Relaxed structures: NbCr2

A uniaxial stress strained NbCr2 along [110]. Positive strain is tensile. The atoms and the rest of the lattice relaxed, so that the only stress is the imposed one.

NbCr2 (Fd-3m), -2.4% uniaxial strain along [110], relaxed in r2SCAN:
{"group": "Imma", "cell": {"a": 4.772, "b": 4.92, "c": 6.996}, "sites": [["Cr", "4a", 0, 0, 0], ["Cr", "4d", 0.25, 0.25, 0.75], ["Nb", "4e", 0, 0.25, 0.3757]]}

NbCr2 (Fd-3m), -2.4% uniaxial strain along [110], relaxed in PBEsol:
{"group": "Imma", "cell": {"a": 4.741, "b": 4.895, "c": 6.943}, "sites": [["Cr", "4a", 0, 0, 0], ["Cr", "4d", 0.25, 0.25, 0.75], ["Nb", "4e", 0, 0.25, 0.3755]]}

NbCr2 (Fd-3m), -2.4% uniaxial strain along [110], relaxed in HSE06:
{"group": "Imma", "cell": {"a": 4.741, "b": 4.865, "c": 6.995}, "sites": [["Cr", "4a", 0, 0, 0], ["Cr", "4c", 0.25, 0.25, 0.25], ["Nb", "4e", 0, 0.25, 0.6242]]}

NbCr2 (Fd-3m), -1.2% uniaxial strain along [110], relaxed in r2SCAN:
{"group": "Imma", "cell": {"a": 4.83, "b": 4.903, "c": 6.956}, "sites": [["Cr", "4a", 0, 0, 0], ["Cr", "4d", 0.25, 0.25, 0.75], ["Nb", "4e", 0, 0.25, 0.3753]]}

NbCr2 (Fd-3m), -1.2% uniaxial strain along [110], relaxed in PBEsol:
{"group": "Imma", "cell": {"a": 4.8, "b": 4.876, "c": 6.907}, "sites": [["Cr", "4a", 0, 0, 0], ["Cr", "4d", 0.25, 0.25, 0.75], ["Nb", "4e", 0, 0.25, 0.3752]]}

NbCr2 (Fd-3m), +1.2% uniaxial strain along [110], relaxed in r2SCAN:
{"group": "Imma", "cell": {"a": 4.878, "b": 4.948, "c": 6.869}, "sites": [["Cr", "4a", 0, 0, 0], ["Cr", "4d", 0.25, 0.25, 0.75], ["Nb", "4e", 0, 0.25, 0.3751]]}

NbCr2 (Fd-3m), +1.2% uniaxial strain along [110], relaxed in HSE06 (doubtful: this method may have relaxed the cell to another structure than the given one):
{"group": "Imma", "cell": {"a": 4.916, "b": 5.074, "c": 6.458}, "sites": [["Cr", "4a", 0, 0, 0], ["Cr", "4c", 0.25, 0.25, 0.25], ["Nb", "4e", 0, 0.25, 0.6272]]}

NbCr2 (Fd-3m), +2.4% uniaxial strain along [110], relaxed in r2SCAN:
{"group": "Imma", "cell": {"a": 4.871, "b": 5.006, "c": 6.819}, "sites": [["Cr", "4a", 0, 0, 0], ["Cr", "4d", 0.25, 0.25, 0.75], ["Nb", "4e", 0, 0.25, 0.375]]}

NbCr2 (Fd-3m), +2.4% uniaxial strain along [110], relaxed in PBEsol:
{"group": "Imma", "cell": {"a": 4.828, "b": 4.975, "c": 6.794}, "sites": [["Cr", "4a", 0, 0, 0], ["Cr", "4d", 0.25, 0.25, 0.75], ["Nb", "4e", 0, 0.25, 0.3749]]}

NbCr2 (Fd-3m), +2.4% uniaxial strain along [110], relaxed in HSE06 (doubtful: this method may have relaxed the cell to another structure than the given one):
{"group": "Imma", "cell": {"a": 4.974, "b": 5.112, "c": 6.341}, "sites": [["Cr", "4a", 0, 0, 0], ["Cr", "4c", 0.25, 0.25, 0.25], ["Nb", "4e", 0, 0.25, 0.626]]}

NbCr2 (Fd-3m), +2.4% uniaxial strain along [110], other dimensions held, relaxed in r2SCAN:
{"group": "Imma", "cell": {"a": 4.889, "b": 5.006, "c": 6.914}, "sites": [["Cr", "4a", 0, 0, 0], ["Cr", "4d", 0.25, 0.25, 0.75], ["Nb", "4e", 0, 0.25, 0.3752]]}

NbCr2 (Fd-3m), +2.4% uniaxial strain along [110], other dimensions held, relaxed in PBEsol:
{"group": "Imma", "cell": {"a": 4.858, "b": 4.975, "c": 6.87}, "sites": [["Cr", "4a", 0, 0, 0], ["Cr", "4d", 0.25, 0.25, 0.75], ["Nb", "4e", 0, 0.25, 0.375]]}

NbCr2 (Fd-3m), +2.4% uniaxial strain along [110], other dimensions held, relaxed in HSE06:
{"group": "Imma", "cell": {"a": 4.858, "b": 4.974, "c": 6.87}, "sites": [["Cr", "4a", 0, 0, 0], ["Cr", "4d", 0.25, 0.25, 0.75], ["Nb", "4e", 0, 0.25, 0.3753]]}
